Crystal record: KScGa8 (C2/m)

This crystal was modelled from BaHfGa8 (C2/m; itself made from EuAl4 by substitution) by replacing Hf by Sc, then replacing Ba by K.

GPAW relaxed the cell in PBEsol, with GPAW's PBE PAW data sets, plane waves to 500 eV, Gaussian smearing of 0.1 eV. A copy was also relaxed with the machine-learned potential PET-OMat-S.

Computing times, on virtual CPUs of a shared server
Method | k-points | One run
PBEsol (GPAW) | 7×7×4 | 7.1 min on 2 CPUs
PET-OMat-S | n/a | under 1 s on 1 CPU
One run is the wall time to compute the 10-atom cell from scratch, at fixed geometry with those k-points, plus any analysis of its bands, orbitals and charges, which differs between methods.

The density of states is a broadened average over interpolated bands, and can be 20% or more from the value at the Fermi level itself. In a related crystal, the density of states at E_F still moved on a denser k-mesh.

Monoclinic, C2/m (No. 12), with a = 11.385 Å, b = 4.559 Å, c = 8.127 Å, β = 110.6°
Ga 4i (0.2183, 0, 0.380), 4i (0.7424, 0, 0.154), 4i (0.5925, 0, 0.333), 4i (0.3612, 0, 0.195)
K 2a (0, 0, 0)
Sc 2c (0, 0, 1/2)

At 0 K, PET-OMat-S finds a vibration that is very soft or unstable.

Method | Formation energy (eV/atom) | Volume per atom (Å³) | Bulk modulus (GPa) | Density of states at E_F (states/eV per atom)
PBEsol | −0.210 | 19.74 | n/a | 0.30
PET-OMat-S | −0.184 | 20.65 | 47 | n/a

It has no band gap in PBEsol, and the states at the Fermi level are mainly Ga p and Sc d.